Relaxed structures: CsRb3Pd2H8

Hydrostatic pressure was applied to CsRb3Pd2H8. The atoms and the lattice relaxed at each pressure.

CsRb3Pd2H8 (P-4), relaxed in HSE06 (VASP):
{"group": "P-4", "cell": {"a": 5.982, "c": 8.75}, "sites": [["Cs", "1b", 0, 0, 0.5], ["H", "2g", 0, 0.5, 0.0557], ["H", "2g", 0, 0.5, 0.4322], ["H", "4h", 0.2069, 0.3179, 0.2439], ["Pd", "2g", 0, 0.5, 0.2438], ["Rb", "1a", 0, 0, 0], ["Rb", "1c", 0.5, 0.5, 0], ["Rb", "1d", 0.5, 0.5, 0.5]]}

CsRb3Pd2H8 (P-4), relaxed in PBEsol (Quantum ESPRESSO):
{"group": "P-4", "cell": {"a": 5.895, "c": 8.527}, "sites": [["Cs", "1b", 0, 0, 0.5], ["H", "2g", 0, 0.5, 0.0509], ["H", "2g", 0, 0.5, 0.4375], ["H", "4h", 0.2092, 0.3141, 0.244], ["Pd", "2g", 0, 0.5, 0.2441], ["Rb", "1a", 0, 0, 0], ["Rb", "1c", 0.5, 0.5, 0], ["Rb", "1d", 0.5, 0.5, 0.5]]}

CsRb3Pd2H8 (P-4), relaxed in SCAN (GPAW):
{"group": "P-4", "cell": {"a": 5.929, "c": 8.571}, "sites": [["Cs", "1b", 0, 0, 0.5], ["H", "2g", 0, 0.5, 0.0514], ["H", "2g", 0, 0.5, 0.4343], ["H", "4h", 0.207, 0.316, 0.2429], ["Pd", "2g", 0, 0.5, 0.2427], ["Rb", "1a", 0, 0, 0], ["Rb", "1c", 0.5, 0.5, 0], ["Rb", "1d", 0.5, 0.5, 0.5]]}

CsRb3Pd2H8 (P-4), relaxed in LDA (SIESTA):
{"group": "P-4", "cell": {"a": 5.78, "c": 8.265}, "sites": [["Cs", "1b", 0, 0, 0.5], ["H", "2g", 0, 0.5, 0.0444], ["H", "2g", 0, 0.5, 0.4425], ["H", "4h", 0.2125, 0.3102, 0.2435], ["Pd", "2g", 0, 0.5, 0.2434], ["Rb", "1a", 0, 0, 0], ["Rb", "1c", 0.5, 0.5, 0], ["Rb", "1d", 0.5, 0.5, 0.5]]}

CsRb3Pd2H8 (P-4), at 1 GPa, relaxed in HSE06 (VASP):
{"group": "P-4", "cell": {"a": 5.867, "c": 8.506}, "sites": [["Cs", "1b", 0, 0, 0.5], ["H", "2g", 0, 0.5, 0.0502], ["H", "2g", 0, 0.5, 0.4367], ["H", "4h", 0.2095, 0.3135, 0.2435], ["Pd", "2g", 0, 0.5, 0.2433], ["Rb", "1a", 0, 0, 0], ["Rb", "1c", 0.5, 0.5, 0], ["Rb", "1d", 0.5, 0.5, 0.5]]}

CsRb3Pd2H8 (P-4), at 1 GPa, relaxed in PBEsol (Quantum ESPRESSO):
{"group": "P-4", "cell": {"a": 5.794, "c": 8.285}, "sites": [["Cs", "1b", 0, 0, 0.5], ["H", "2g", 0, 0.5, 0.045], ["H", "2g", 0, 0.5, 0.4423], ["H", "4h", 0.2119, 0.3104, 0.2437], ["Pd", "2g", 0, 0.5, 0.2436], ["Rb", "1a", 0, 0, 0], ["Rb", "1c", 0.5, 0.5, 0], ["Rb", "1d", 0.5, 0.5, 0.5]]}

CsRb3Pd2H8 (P-4), at 1 GPa, relaxed in r2SCAN (VASP):
{"group": "P-4", "cell": {"a": 5.857, "c": 8.399}, "sites": [["Cs", "1b", 0, 0, 0.5], ["H", "2g", 0, 0.5, 0.0467], ["H", "2g", 0, 0.5, 0.4384], ["H", "4h", 0.2102, 0.3132, 0.2427], ["Pd", "2g", 0, 0.5, 0.2425], ["Rb", "1a", 0, 0, 0], ["Rb", "1c", 0.5, 0.5, 0], ["Rb", "1d", 0.5, 0.5, 0.5]]}

CsRb3Pd2H8 (P-4), at 1 GPa, relaxed in SCAN (GPAW):
{"group": "P-4", "cell": {"a": 5.833, "c": 8.342}, "sites": [["Cs", "1b", 0, 0, 0.5], ["H", "2g", 0, 0.5, 0.0462], ["H", "2g", 0, 0.5, 0.439], ["H", "4h", 0.2097, 0.3128, 0.2427], ["Pd", "2g", 0, 0.5, 0.2425], ["Rb", "1a", 0, 0, 0], ["Rb", "1c", 0.5, 0.5, 0], ["Rb", "1d", 0.5, 0.5, 0.5]]}

CsRb3Pd2H8 (P-4), at 1 GPa, relaxed in LDA (SIESTA):
{"group": "P-4", "cell": {"a": 5.702, "c": 8.055}, "sites": [["Cs", "1b", 0, 0, 0.5], ["H", "2g", 0, 0.5, 0.039], ["H", "2g", 0, 0.5, 0.4469], ["H", "4h", 0.2145, 0.3073, 0.2432], ["Pd", "2g", 0, 0.5, 0.243], ["Rb", "1a", 0, 0, 0], ["Rb", "1c", 0.5, 0.5, 0], ["Rb", "1d", 0.5, 0.5, 0.5]]}

CsRb3Pd2H8 (P-4), at 2 GPa, relaxed in HSE06 (VASP):
{"group": "P-4", "cell": {"a": 5.784, "c": 8.302}, "sites": [["Cs", "1b", 0, 0, 0.5], ["H", "2g", 0, 0.5, 0.0453], ["H", "2g", 0, 0.5, 0.4407], ["H", "4h", 0.2115, 0.3104, 0.2432], ["Pd", "2g", 0, 0.5, 0.243], ["Rb", "1a", 0, 0, 0], ["Rb", "1c", 0.5, 0.5, 0], ["Rb", "1d", 0.5, 0.5, 0.5]]}

CsRb3Pd2H8 (P-4), at 2 GPa, relaxed in PBEsol (Quantum ESPRESSO):
{"group": "P-4", "cell": {"a": 5.72, "c": 8.077}, "sites": [["Cs", "1b", 0, 0, 0.5], ["H", "2g", 0, 0.5, 0.0397], ["H", "2g", 0, 0.5, 0.4468], ["H", "4h", 0.2138, 0.3077, 0.2434], ["Pd", "2g", 0, 0.5, 0.2433], ["Rb", "1a", 0, 0, 0], ["Rb", "1c", 0.5, 0.5, 0], ["Rb", "1d", 0.5, 0.5, 0.5]]}

CsRb3Pd2H8 (P-4), at 2 GPa, relaxed in r2SCAN (VASP):
{"group": "P-4", "cell": {"a": 5.786, "c": 8.186}, "sites": [["Cs", "1b", 0, 0, 0.5], ["H", "2g", 0, 0.5, 0.0413], ["H", "2g", 0, 0.5, 0.4428], ["H", "4h", 0.2118, 0.3105, 0.2424], ["Pd", "2g", 0, 0.5, 0.2421], ["Rb", "1a", 0, 0, 0], ["Rb", "1c", 0.5, 0.5, 0], ["Rb", "1d", 0.5, 0.5, 0.5]]}

CsRb3Pd2H8 (P-4), at 2 GPa, relaxed in SCAN (GPAW):
{"group": "P-4", "cell": {"a": 5.765, "c": 8.14}, "sites": [["Cs", "1b", 0, 0, 0.5], ["H", "2g", 0, 0.5, 0.0406], ["H", "2g", 0, 0.5, 0.4427], ["H", "4h", 0.2114, 0.3103, 0.2422], ["Pd", "2g", 0, 0.5, 0.2418], ["Rb", "1a", 0, 0, 0], ["Rb", "1c", 0.5, 0.5, 0], ["Rb", "1d", 0.5, 0.5, 0.5]]}

CsRb3Pd2H8 (P-4), at 2 GPa, relaxed in LDA (SIESTA):
{"group": "P-4", "cell": {"a": 5.645, "c": 7.864}, "sites": [["Cs", "1b", 0, 0, 0.5], ["H", "2g", 0, 0.5, 0.0339], ["H", "2g", 0, 0.5, 0.4514], ["H", "4h", 0.2158, 0.3051, 0.243], ["Pd", "2g", 0, 0.5, 0.2428], ["Rb", "1a", 0, 0, 0], ["Rb", "1c", 0.5, 0.5, 0], ["Rb", "1d", 0.5, 0.5, 0.5]]}

CsRb3Pd2H8 (P-4), at 4 GPa, relaxed in HSE06 (VASP):
{"group": "P-4", "cell": {"a": 5.668, "c": 7.963}, "sites": [["Cs", "1b", 0, 0, 0.5], ["H", "2g", 0, 0.5, 0.0364], ["H", "2g", 0, 0.5, 0.4477], ["H", "4h", 0.2144, 0.3062, 0.2428], ["Pd", "2g", 0, 0.5, 0.2422], ["Rb", "1a", 0, 0, 0], ["Rb", "1c", 0.5, 0.5, 0], ["Rb", "1d", 0.5, 0.5, 0.5]]}

CsRb3Pd2H8 (P-4), at 4 GPa, relaxed in PBEsol (Quantum ESPRESSO):
{"group": "P-4", "cell": {"a": 5.622, "c": 7.714}, "sites": [["Cs", "1b", 0, 0, 0.5], ["H", "2g", 0, 0.5, 0.0296], ["H", "2g", 0, 0.5, 0.4553], ["H", "4h", 0.2161, 0.3038, 0.243], ["Pd", "2g", 0, 0.5, 0.2426], ["Rb", "1a", 0, 0, 0], ["Rb", "1c", 0.5, 0.5, 0], ["Rb", "1d", 0.5, 0.5, 0.5]]}

CsRb3Pd2H8 (P-4), at 4 GPa, relaxed in r2SCAN (VASP):
{"group": "P-4", "cell": {"a": 5.687, "c": 7.821}, "sites": [["Cs", "1b", 0, 0, 0.5], ["H", "2g", 0, 0.5, 0.0315], ["H", "2g", 0, 0.5, 0.451], ["H", "4h", 0.2141, 0.307, 0.242], ["Pd", "2g", 0, 0.5, 0.2415], ["Rb", "1a", 0, 0, 0], ["Rb", "1c", 0.5, 0.5, 0], ["Rb", "1d", 0.5, 0.5, 0.5]]}

CsRb3Pd2H8 (P-4), at 4 GPa, relaxed in SCAN (GPAW):
{"group": "P-4", "cell": {"a": 5.675, "c": 7.777}, "sites": [["Cs", "1b", 0, 0, 0.5], ["H", "2g", 0, 0.5, 0.0312], ["H", "2g", 0, 0.5, 0.4514], ["H", "4h", 0.2134, 0.307, 0.242], ["Pd", "2g", 0, 0.5, 0.2415], ["Rb", "1a", 0, 0, 0], ["Rb", "1c", 0.5, 0.5, 0], ["Rb", "1d", 0.5, 0.5, 0.5]]}

CsRb3Pd2H8 (P-4), at 4 GPa, relaxed in LDA (SIESTA):
{"group": "P-4", "cell": {"a": 5.565, "c": 7.538}, "sites": [["Cs", "1b", 0, 0, 0.5], ["H", "2g", 0, 0.5, 0.0244], ["H", "2g", 0, 0.5, 0.4594], ["H", "4h", 0.2176, 0.3019, 0.2427], ["Pd", "2g", 0, 0.5, 0.2421], ["Rb", "1a", 0, 0, 0], ["Rb", "1c", 0.5, 0.5, 0], ["Rb", "1d", 0.5, 0.5, 0.5]]}
